Computed properties of Pt6SiGe3 (C2/m)

This crystal was built from Pt3Ge2 (Cmcm) by replacing 25% of the Ge by Si in an ordered pattern.

PBEsol: plane-wave DFT (GPAW), gave the structure
MACE-MPA-0: machine-learned potential, relaxed for itself

Computing times, on virtual CPUs of a shared server
Method | k-points | One run
PBEsol (GPAW) | 9×9×4 | 2.8 min on 8 CPUs
r2SCAN (VASP) | 9×9×4 | not given
MACE-MPA-0 | n/a | under 1 s on 1 CPU
One run is the wall time to compute the 10-atom cell from scratch, at fixed geometry with those k-points, plus any analysis of its bands, orbitals and charges, which differs between methods.

The density of states is a broadened average over interpolated bands, and can be 20% or more from the value at the Fermi level itself.

data_Pt6SiGe3
_symmetry_space_group_name_H-M 'C2/m'
_symmetry_Int_Tables_number 12
_cell_length_a 12.242
_cell_length_b 3.348
_cell_length_c 7.645
_cell_angle_alpha 90
_cell_angle_beta 90.25
_cell_angle_gamma 90
loop_
_atom_site_label
_atom_site_fract_x
_atom_site_fract_y
_atom_site_fract_z
Si1 0 0.5 0
Ge1 0 0.5 0.5
Ge2 0.2424 0 0.2496
Pt1 0.034 0 0.2438
Pt2 0.8431 0 0.0554
Pt3 0.1587 0 0.5555

Method | Formation energy (eV/atom) | Volume per atom (Å³) | Bulk modulus (GPa) | Density of states within 0.4 eV of E_F (states/eV per atom)
PBEsol | −0.507 | 15.67 | n/a | 0.35
MACE-MPA-0 | −0.489 | 16.07 | 182 | n/a

It has no band gap in PBEsol, and the states at the Fermi level are mainly Pt d.

At 0 K, MACE-MPA-0 finds it unstable, with imaginary vibration in a supercell of 80 atoms (down to 29i cm⁻¹). Its PBEsol energy of mixing from Pt3Ge2 and Pt3Si2 in the Cmcm structure is +6 meV/atom.